Relaxed structures: HfIrCoAl

In HfIrCoAl, a fraction x of the Al atoms was replaced by In. Every composition used one cell of 12 atoms with 3 of these sites, and the atoms and the lattice relaxed.

HfIrCoAl (I-4m2), spin-polarized, relaxed in r2SCAN:
{"group": "I-4m2", "cell": {"a": 4.376, "c": 6.19}, "sites": [["Al", "2b", 0, 0, 0.5], ["Co", "2c", 0, 0.5, 0.25], ["Hf", "2a", 0, 0, 0], ["Ir", "2d", 0, 0.5, 0.75]]}

HfIrCoAl (started in I-4m2), spin-polarized, relaxed in PBEsol:
{"group": "F-43m", "cell": {"a": 6.148}, "sites": [["Al", "4a", 0, 0, 0], ["Co", "4c", 0.25, 0.25, 0.25], ["Hf", "4b", 0, 0, 0.5], ["Ir", "4d", 0.25, 0.25, 0.75]]}

HfIrCoAl (started in I-4m2), spin-polarized, relaxed in HSE06:
{"group": "Imm2", "cell": {"a": 4.393, "b": 4.394, "c": 6.216}, "sites": [["Al", "2a", 0, 0, 0.5], ["Co", "2b", 0, 0.5, 0.75], ["Hf", "2a", 0, 0, 0], ["Ir", "2b", 0, 0.5, 0.25]]}

HfIrCoAl (I-4m2), spin-polarized, relaxed in HISS:
{"group": "I-4m2", "cell": {"a": 4.388, "c": 6.207}, "sites": [["Al", "2a", 0, 0, 0], ["Co", "2d", 0, 0.5, 0.75], ["Hf", "2b", 0, 0, 0.5], ["Ir", "2c", 0, 0.5, 0.25]]}

Hf3Ir3Co3Al2In (Imm2), spin-polarized, relaxed in PBEsol:
{"group": "Imm2", "cell": {"a": 4.388, "b": 13.156, "c": 6.223}, "sites": [["Al", "4d", 0, 0.1678, 0.4997], ["Co", "2a", 0, 0, 0.7374], ["Co", "4d", 0, 0.3293, 0.7561], ["Hf", "2b", 0, 0.5, 0.0031], ["Hf", "4d", 0, 0.1651, 0.9982], ["In", "2b", 0, 0.5, 0.5002], ["Ir", "2a", 0, 0, 0.2657], ["Ir", "4d", 0, 0.3282, 0.2428]]}

Hf3Ir3Co3Al2In (Imm2), spin-polarized, relaxed in HSE06:
{"group": "Imm2", "cell": {"a": 4.438, "b": 13.313, "c": 6.295}, "sites": [["Al", "4d", 0, 0.1675, 0.4995], ["Co", "2a", 0, 0, 0.7391], ["Co", "4d", 0, 0.3299, 0.7553], ["Hf", "2b", 0, 0.5, 0.0018], ["Hf", "4d", 0, 0.1659, 0.9989], ["In", "2b", 0, 0.5, 0.5002], ["Ir", "2a", 0, 0, 0.2648], ["Ir", "4d", 0, 0.3286, 0.2433]]}

Hf3Ir3Co3Al2In (Imm2), spin-polarized, relaxed in HISS:
{"group": "Imm2", "cell": {"a": 4.431, "b": 13.293, "c": 6.285}, "sites": [["Al", "4d", 0, 0.1674, 0.4994], ["Co", "2a", 0, 0, 0.7397], ["Co", "4d", 0, 0.3301, 0.7551], ["Hf", "2b", 0, 0.5, 0.0016], ["Hf", "4d", 0, 0.1661, 0.9991], ["In", "2b", 0, 0.5, 0.5002], ["Ir", "2a", 0, 0, 0.2643], ["Ir", "4d", 0, 0.3288, 0.2436]]}

Hf3Ir3Co3AlIn2 (Imm2), spin-polarized, relaxed in PBEsol:
{"group": "Imm2", "cell": {"a": 4.43, "b": 13.29, "c": 6.284}, "sites": [["Al", "2a", 0, 0, 0.5], ["Co", "2b", 0, 0.5, 0.2357], ["Co", "4d", 0, 0.161, 0.2582], ["Hf", "2a", 0, 0, 0.0032], ["Hf", "4d", 0, 0.3316, 0.9986], ["In", "4d", 0, 0.3344, 0.5001], ["Ir", "2b", 0, 0.5, 0.7662], ["Ir", "4d", 0, 0.1603, 0.7406]]}

Hf3Ir3Co3AlIn2 (Imm2), spin-polarized, relaxed in HSE06:
{"group": "Imm2", "cell": {"a": 4.484, "b": 13.457, "c": 6.362}, "sites": [["Al", "2a", 0, 0, 0.4993], ["Co", "2b", 0, 0.5, 0.7623], ["Co", "4d", 0, 0.1619, 0.7432], ["Hf", "2a", 0, 0, 0.9989], ["Hf", "4d", 0, 0.3327, 0.0004], ["In", "4d", 0, 0.334, 0.4998], ["Ir", "2b", 0, 0.5, 0.2353], ["Ir", "4d", 0, 0.1608, 0.2587]]}

Hf3Ir3Co3AlIn2 (Imm2), spin-polarized, relaxed in HISS:
{"group": "Imm2", "cell": {"a": 4.476, "b": 13.435, "c": 6.35}, "sites": [["Al", "2a", 0, 0, 0.4991], ["Co", "2b", 0, 0.5, 0.7617], ["Co", "4d", 0, 0.1621, 0.7436], ["Hf", "2a", 0, 0, 0.9992], ["Hf", "4d", 0, 0.3329, 0.0003], ["In", "4d", 0, 0.334, 0.4999], ["Ir", "2b", 0, 0.5, 0.2359], ["Ir", "4d", 0, 0.161, 0.2583]]}

HfIrCoIn (Imm2), spin-polarized, relaxed in r2SCAN:
{"group": "Imm2", "cell": {"a": 4.515, "b": 4.516, "c": 6.387}, "sites": [["Co", "2b", 0, 0.5, 0.75], ["Hf", "2a", 0, 0, 0], ["In", "2a", 0, 0, 0.5], ["Ir", "2b", 0, 0.5, 0.25]]}

HfIrCoIn (started in Imm2), spin-polarized, relaxed in PBEsol:
{"group": "F-43m", "cell": {"a": 6.332}, "sites": [["Co", "4d", 0.25, 0.25, 0.75], ["Hf", "4a", 0, 0, 0], ["In", "4b", 0, 0, 0.5], ["Ir", "4c", 0.25, 0.25, 0.25]]}

HfIrCoIn (Imm2), spin-polarized, relaxed in HSE06:
{"group": "Imm2", "cell": {"a": 4.534, "b": 4.536, "c": 6.416}, "sites": [["Co", "2b", 0, 0.5, 0.7501], ["Hf", "2a", 0, 0, 0], ["In", "2a", 0, 0, 0.5], ["Ir", "2b", 0, 0.5, 0.25]]}

HfIrCoIn (started in Imm2), spin-polarized, relaxed in HISS:
{"group": "I-4m2", "cell": {"a": 4.526, "c": 6.403}, "sites": [["Co", "2d", 0, 0.5, 0.75], ["Hf", "2b", 0, 0, 0.5], ["In", "2a", 0, 0, 0], ["Ir", "2c", 0, 0.5, 0.25]]}
